Relaxed structures: Mg4Cd8Zn8TeS19

A second Te atom was put on S sites at different distances from the first, in Te-doped MgCd2Zn2S5. All runs used one cell of 40 atoms, in which the atoms and the lattice relaxed.

Mg4Cd8Zn8TeS19 (R3m), relaxed in r2SCAN:
{"group": "R3m", "cell": {"a": 8.003, "c": 49.543}, "sites": [["Cd", "3a", 0, 0, 0.5322], ["Cd", "3a", 0, 0, 0.9992], ["Cd", "9b", 0.0028, 0.5014, 0.5331], ["Cd", "9b", 0.1683, 0.3365, 0.3308], ["Mg", "3a", 0, 0, 0.7352], ["Mg", "9b", 0.1796, 0.3591, 0.0667], ["S", "3a", 0, 0, 0.2189], ["S", "3a", 0, 0, 0.4808], ["S", "3a", 0, 0, 0.6855], ["S", "3a", 0, 0, 0.9475], ["S", "9b", 0.0018, 0.5009, 0.2194], ["S", "9b", 0.0046, 0.5023, 0.482], ["S", "9b", 0.1668, 0.3335, 0.2799], ["S", "9b", 0.1675, 0.3349, 0.4191], ["S", "9b", 0.1691, 0.3382, 0.0177], ["Te", "3a", 0, 0, 0.0857], ["Zn", "3a", 0, 0, 0.1374], ["Zn", "3a", 0, 0, 0.2659], ["Zn", "9b", 0.0003, 0.5002, 0.1333], ["Zn", "9b", 0.1671, 0.3343, 0.5996]]}

Mg4Cd8Zn8TeS19 (R3m), relaxed in PBE:
{"group": "R3m", "cell": {"a": 8.081, "c": 49.89}, "sites": [["Cd", "3a", 0, 0, 0.5324], ["Cd", "3a", 0, 0, 0.9994], ["Cd", "9b", 0.0027, 0.5013, 0.5332], ["Cd", "9b", 0.1681, 0.3361, 0.3311], ["Mg", "3a", 0, 0, 0.7351], ["Mg", "9b", 0.1797, 0.3594, 0.0667], ["S", "3a", 0, 0, 0.2188], ["S", "3a", 0, 0, 0.4809], ["S", "3a", 0, 0, 0.6854], ["S", "3a", 0, 0, 0.9476], ["S", "9b", 0.0016, 0.5008, 0.2193], ["S", "9b", 0.0044, 0.5022, 0.482], ["S", "9b", 0.1668, 0.3335, 0.28], ["S", "9b", 0.1676, 0.3351, 0.4189], ["S", "9b", 0.169, 0.3381, 0.0177], ["Te", "3a", 0, 0, 0.0854], ["Zn", "3a", 0, 0, 0.1373], ["Zn", "3a", 0, 0, 0.2659], ["Zn", "9b", 0.0004, 0.5002, 0.1332], ["Zn", "9b", 0.1671, 0.3343, 0.5996]]}

Mg2Cd4Zn4TeS9 (Cm), close pair, relaxed in r2SCAN:
{"group": "Cm", "cell": {"a": 13.962, "b": 8.061, "c": 17.221, "beta": 105.64}, "sites": [["Cd", "2a", 0.003, 0, 0.0032], ["Cd", "2a", 0.462, 0.5, 0.3833], ["Cd", "2a", 0.4685, 0, 0.4037], ["Cd", "2a", 0.4998, 0, 0.0034], ["Cd", "4b", 0.2158, 0.2484, 0.4008], ["Cd", "4b", 0.2529, 0.2456, 0.0083], ["Mg", "2a", 0.2567, 0.5, 0.8072], ["Mg", "2a", 0.2645, 0, 0.7949], ["Mg", "4b", 0.0229, 0.269, 0.7996], ["S", "2a", 0.0197, 0.5, 0.5585], ["S", "2a", 0.0519, 0.5, 0.1556], ["S", "2a", 0.0536, 0, 0.158], ["S", "2a", 0.2757, 0.5, 0.3394], ["S", "2a", 0.2822, 0, 0.3438], ["S", "2a", 0.3138, 0, 0.9435], ["S", "2a", 0.3159, 0.5, 0.953], ["S", "2a", 0.4134, 0, 0.7436], ["S", "4b", 0.0308, 0.2572, 0.338], ["S", "4b", 0.0675, 0.2525, 0.9466], ["S", "4b", 0.1674, 0.253, 0.747], ["S", "4b", 0.2665, 0.2464, 0.5546], ["S", "4b", 0.3034, 0.2489, 0.1607], ["Te", "2a", 0.0188, 0, 0.5501], ["Te", "2a", 0.4132, 0.5, 0.7462], ["Zn", "2a", 0.2313, 0.5, 0.1993], ["Zn", "2a", 0.2341, 0, 0.2028], ["Zn", "2a", 0.3519, 0.5, 0.5911], ["Zn", "2a", 0.3675, 0, 0.6018], ["Zn", "4b", 0.1234, 0.2662, 0.6053], ["Zn", "4b", 0.484, 0.2479, 0.1982]]}

Mg2Cd4Zn4TeS9 (Cm), close pair, relaxed in PBE:
{"group": "Cm", "cell": {"a": 14.095, "b": 8.138, "c": 17.349, "beta": 105.67}, "sites": [["Cd", "2a", 0.0001, 0.5, 0.9969], ["Cd", "2a", 0.0319, 0.5, 0.5971], ["Cd", "2a", 0.0377, 0, 0.6156], ["Cd", "2a", 0.4975, 0.5, 0.9975], ["Cd", "4b", 0.2474, 0.2539, 0.9925], ["Cd", "4b", 0.2844, 0.2515, 0.5997], ["Mg", "2a", 0.2352, 0.5, 0.2047], ["Mg", "2a", 0.2433, 0, 0.1929], ["Mg", "4b", 0.4769, 0.2309, 0.2005], ["S", "2a", 0.0863, 0.5, 0.2558], ["S", "2a", 0.1842, 0, 0.0472], ["S", "2a", 0.186, 0.5, 0.0561], ["S", "2a", 0.2179, 0.5, 0.6561], ["S", "2a", 0.2237, 0, 0.6602], ["S", "2a", 0.4467, 0.5, 0.8425], ["S", "2a", 0.4482, 0, 0.8445], ["S", "2a", 0.4803, 0, 0.4419], ["S", "4b", 0.1969, 0.2511, 0.8398], ["S", "4b", 0.2335, 0.2535, 0.4456], ["S", "4b", 0.3322, 0.2472, 0.2525], ["S", "4b", 0.4327, 0.2475, 0.0534], ["S", "4b", 0.4693, 0.2436, 0.6616], ["Te", "2a", 0.0864, 0, 0.2531], ["Te", "2a", 0.481, 0.5, 0.449], ["Zn", "2a", 0.1322, 0.5, 0.3979], ["Zn", "2a", 0.1481, 0, 0.4085], ["Zn", "2a", 0.2662, 0.5, 0.7977], ["Zn", "2a", 0.2687, 0, 0.8007], ["Zn", "4b", 0.0162, 0.252, 0.8018], ["Zn", "4b", 0.3765, 0.2337, 0.3946]]}

Mg2Cd4Zn4TeS9 (R3m), middle pair, relaxed in r2SCAN:
{"group": "R3m", "cell": {"a": 8.062, "c": 49.735}, "sites": [["Cd", "3a", 0, 0, 0.0006], ["Cd", "3a", 0, 0, 0.5382], ["Cd", "9b", 0.0036, 0.5018, 0.533], ["Cd", "9b", 0.1667, 0.3334, 0.3306], ["Mg", "3a", 0, 0, 0.7328], ["Mg", "9b", 0.1796, 0.3593, 0.0667], ["S", "3a", 0, 0, 0.2183], ["S", "3a", 0, 0, 0.6836], ["S", "3a", 0, 0, 0.949], ["S", "9b", 0.0011, 0.5006, 0.9464], ["S", "9b", 0.0052, 0.5026, 0.4817], ["S", "9b", 0.1698, 0.3396, 0.0177], ["S", "9b", 0.17, 0.34, 0.4177], ["S", "9b", 0.17, 0.3401, 0.554], ["Te", "3a", 0, 0, 0.0853], ["Te", "3a", 0, 0, 0.4823], ["Zn", "3a", 0, 0, 0.1369], ["Zn", "3a", 0, 0, 0.2654], ["Zn", "9b", 0.1691, 0.3382, 0.6006], ["Zn", "9b", 0.1771, 0.3542, 0.4651]]}

Mg2Cd4Zn4TeS9 (R3m), middle pair, relaxed in PBE:
{"group": "R3m", "cell": {"a": 8.139, "c": 50.094}, "sites": [["Cd", "3a", 0, 0, 0.4621], ["Cd", "3a", 0, 0, 0.9993], ["Cd", "9b", 0.1667, 0.3334, 0.3358], ["Cd", "9b", 0.1684, 0.3368, 0.8002], ["Mg", "3a", 0, 0, 0.2672], ["Mg", "9b", 0.0262, 0.5131, 0.2666], ["S", "3a", 0, 0, 0.0509], ["S", "3a", 0, 0, 0.3164], ["S", "3a", 0, 0, 0.7818], ["S", "9b", 0.006, 0.503, 0.3156], ["S", "9b", 0.0061, 0.503, 0.7795], ["S", "9b", 0.0067, 0.5033, 0.9158], ["S", "9b", 0.1672, 0.3344, 0.3867], ["S", "9b", 0.1692, 0.3384, 0.8515], ["Te", "3a", 0, 0, 0.5179], ["Te", "3a", 0, 0, 0.9149], ["Zn", "3a", 0, 0, 0.7344], ["Zn", "3a", 0, 0, 0.8633], ["Zn", "9b", 0.0046, 0.5023, 0.7327], ["Zn", "9b", 0.0209, 0.5105, 0.8683]]}

Mg2Cd4Zn4TeS9 (R3m), far pair, relaxed in r2SCAN:
{"group": "R3m", "cell": {"a": 8.048, "c": 49.899}, "sites": [["Cd", "3a", 0, 0, 0.5321], ["Cd", "3a", 0, 0, 0.999], ["Cd", "9b", 0.0261, 0.513, 0.5311], ["Cd", "9b", 0.1696, 0.3393, 0.332], ["Mg", "3a", 0, 0, 0.7358], ["Mg", "9b", 0.1787, 0.3574, 0.0665], ["S", "3a", 0, 0, 0.4806], ["S", "3a", 0, 0, 0.6867], ["S", "3a", 0, 0, 0.9475], ["S", "9b", 0.0003, 0.5001, 0.0851], ["S", "9b", 0.0038, 0.5019, 0.2198], ["S", "9b", 0.008, 0.504, 0.4806], ["S", "9b", 0.1684, 0.3368, 0.0177], ["S", "9b", 0.1689, 0.3377, 0.2814], ["Te", "3a", 0, 0, 0.0858], ["Te", "3a", 0, 0, 0.2189], ["Zn", "3a", 0, 0, 0.1375], ["Zn", "3a", 0, 0, 0.2706], ["Zn", "9b", 0.0021, 0.501, 0.1322], ["Zn", "9b", 0.1674, 0.3348, 0.5999]]}

Mg2Cd4Zn4TeS9 (R3m), far pair, relaxed in PBE:
{"group": "R3m", "cell": {"a": 8.127, "c": 50.242}, "sites": [["Cd", "3a", 0, 0, 0.5322], ["Cd", "3a", 0, 0, 0.9993], ["Cd", "9b", 0.0252, 0.5126, 0.5312], ["Cd", "9b", 0.1694, 0.3387, 0.3322], ["Mg", "3a", 0, 0, 0.7356], ["Mg", "9b", 0.1788, 0.3577, 0.0665], ["S", "3a", 0, 0, 0.4806], ["S", "3a", 0, 0, 0.6865], ["S", "3a", 0, 0, 0.9477], ["S", "9b", 0.0036, 0.5018, 0.2196], ["S", "9b", 0.0079, 0.5039, 0.4806], ["S", "9b", 0.1667, 0.3334, 0.4183], ["S", "9b", 0.1684, 0.3368, 0.0177], ["S", "9b", 0.1688, 0.3376, 0.2815], ["Te", "3a", 0, 0, 0.0856], ["Te", "3a", 0, 0, 0.2189], ["Zn", "3a", 0, 0, 0.1373], ["Zn", "3a", 0, 0, 0.2707], ["Zn", "9b", 0.002, 0.501, 0.1322], ["Zn", "9b", 0.1675, 0.335, 0.5999]]}
